Orthorhombic TaMoPt2 from first principles

TaMoPt2 was modelled from TaMoIr2 (Cmmm) by replacing Ir by Pt.

r2SCAN: meta-GGA DFT (our DFT code), gave the structure
PBEsol: plane-wave DFT (our DFT code), relaxed for itself

Computing times, on virtual CPUs of a shared AMD EPYC server
Method | k-points | One run
r2SCAN (our DFT code) | 9×9×14 | 71 s on 1 CPU
PBEsol (our DFT code) | 9×9×14 | 45 s on 1 CPU
r2SCAN+SOC (VASP) | 9×9×14 | not given
MS-B86bl (VASP) | 9×9×14 | not given
HSE06 (our DFT code) | 7×7×11 | 49 s on 4 CPUs
PBEsol+DMFT (w2dynamics) | 16×10×10 | not given
One run is the wall time to compute the 4-atom cell from scratch, at fixed geometry with those k-points, plus any analysis of its bands, orbitals and charges, which differs between methods. DMFT's k-points and times are for primitive cells, which can have fewer atoms, and one run covers its bands and all the iterations of its loop.

The plasma energy is the unscreened one, from the bands' slopes on the Fermi surface, which was sampled on a fine grid of its own, and not on the k-mesh. It is not the plasmon's energy, which is shifted by transitions between bands. Among metals that have been measured, Drude fits to optical data mostly come within 10% of such values for simple and noble metals. They are up to about 40% lower for transition metals and their compounds, and lower still for strongly correlated ones. The mean over directions is a root mean square. Spin-orbit coupling can matter with Pt and Ta: in tests on metals with 5d elements, it lowered the plasma energy by 5% typically and 17% at most. The resistivity is only the part that phonons cause in a perfect, ordered crystal, by the Boltzmann equation with harmonic phonons and no thermal expansion. In tests, half of 74 compounds measured 1.1 to 2 times r2SCAN's value, or 1.2 to 2.1 times PBEsol's, in part from their defects. A quarter measured more, carbides often several times as much, and a few about a third less than was computed. Spin-orbit coupling is left out, and can matter with Pt or Ta: in tests with Ta, W, Re, Ir and Pt, leaving it out put the resistivity 4 to 36% low. The mean over directions is the inverse of the mean conductivity, and is near a polycrystal's value.

{"space_group": "Cmmm (No. 65)", "abc_angstrom": [5.516, 8.195, 2.767], "angles": [90, 90, 90], "sites": [["Mo", "2b", 0, 0.5, 0], ["Ta", "2a", 0, 0, 0], ["Pt", "4f", 0.25, 0.25, 0.5]]}

Property | Method and value
Formation energy (eV/atom) | r2SCAN gives −0.511, PBEsol gives −0.505
Volume per atom (Å³) | r2SCAN gives 15.63, PBEsol gives 15.39
Resistivity from phonons at 300 K (mean over directions), in μΩ cm | PBEsol gives 22.1
Drude plasma energy (mean over directions), in eV | r2SCAN gives 5.19, PBEsol gives 5.26

It has no band gap in r2SCAN, and the states at the Fermi level are mainly Mo d and Pt d. It has none in HSE06 either. Dynamical mean-field theory (PBEsol+DMFT in w2dynamics; U = 3.2 eV and J = 0.53 eV on Mo d) describes the paramagnet at 600 K. Such results depend on U and J. The paramagnet is a Fermi liquid. It has a mass enhancement of 1.1 and no large unscreened d moment.

At 0 K, r2SCAN finds an imaginary vibration in a supercell of 864 atoms, which may only come from too few k-points, though PBEsol finds no imaginary vibration in a supercell of 180 atoms.